Crystal record: KLi7Fe2O6 (C2/m)

The starting structure is that of RbNa7Co2O6 (C2/m), with Co replaced by Fe, Rb replaced by K, and Na replaced by Li.

VASP relaxed the atoms and the lattice in PBE+U, with PBE PAW potentials (Li_sv, O, K_sv, Fe_pv), a 520 eV cutoff, Gaussian smearing of 0.05 eV, U = 5.3 eV on Fe d and 7×7×2 k-points along the computed cell's own vectors. r2SCAN was run once at that geometry, with no U, from the same starting spins. The spins are collinear and spin–orbit coupling is left out, so no moment has an orbital part. An atom's moment is the part within a sphere round it, so the atoms' moments needn't add up to the cell's. In a test, such moments on V to Ni lay typically 0.2 to 0.4 μB from measured ordered moments. In a test, a search of spin orders like the one below ended with antiparallel spins for three in four known antiferromagnets, and with parallel ones for seven in eight ferromagnets.

Computing times, on virtual CPUs of a shared server
Method | k-points | Work | Runs | Total CPU time
PBE+U (VASP) | 7×7×2 | 1 cell of 16 atoms, relaxed | 5 | 54 min
r2SCAN (VASP) | 7×7×2 | 1 cell of 16 atoms, fixed geometry | 1 | 53 min
A total includes any relaxation, mostly from another method's geometry, and further runs for band edges, spin states, other properties or references, whose cells and meshes can differ.

A machine-learned potential finds that the relaxed structure, once disturbed, distorts and gains about 6 meV per atom or more. The PBE+U formation energy is against the pure elements, each relaxed by the same method but with no U on Fe. It includes the fitted corrections of Wang et al. (2021) that the Materials Project uses: −0.687 eV for each O and −2.256 eV for each Fe. In a test on known compounds, such values lay typically 0.05 eV per atom from measured enthalpies, and over 0.18 in one case of ten. It doesn't show whether the crystal is stable against other compounds.

Net spin moment of the 16-atom cell: PBE+U gives 0.00 μB, r2SCAN gives 0.00 μB
Formation energy: PBE+U gives −1.892 eV/atom
Volume: PBE+U gives 11.72 Å³ per atom

In PBE+U the state given has antiparallel spins that cancel, and a gap at the computed k-points. Its spins started with sizes of 5 μB on Fe. The crystal was first relaxed from a start with parallel spins, and one other pattern of signs was then tried at that geometry. That lay 1 meV per atom of Fe below the first state, so it was relaxed in its turn and is the one given. The first had parallel spins, with a net moment of 8.00 μB for this cell. So small a difference leaves the true order open. The relaxation kept the symmetry of the atoms and their starting spins. Any distortions of under 0.02 Å were then averaged out.

The crystal is monoclinic (C2/m). Its 16-atom cell in fractional coordinates:
a, b, c = 5.418, 5.418, 10.175 Å; α, β, γ = 88.01°, 88.01°, 38.92°
Li 0.1845 0.1845 0.2396
Li 0.2649 0.2649 0.5924
Li 0.7531 0.7531 0.0845
Li 0.7351 0.7351 0.4076
Li 0.8155 0.8155 0.7604
Li 0.2469 0.2469 0.9155
Li 0.5 0.5 0
O 0.3797 0.3797 0.7536
O 0.3361 0.3361 0.089
O 0.6639 0.6639 0.911
O 0.317 0.317 0.3991
O 0.6203 0.6203 0.2464
O 0.683 0.683 0.6009
K 0 0 0.5
Fe 0.4343 0.4343 0.2489
Fe 0.5657 0.5657 0.7511

Spin moments in μB, in the same order of atoms:
PBE+U: 0.00 0.00 0.00 0.00 0.00 0.00 0.00 −0.07 0.07 −0.07 0.08 0.07 −0.08 0.00 3.66 −3.66
r2SCAN: 0.00 0.00 0.00 0.00 0.00 0.00 0.00 −0.12 0.12 −0.12 0.13 0.12 −0.13 0.00 3.50 −3.50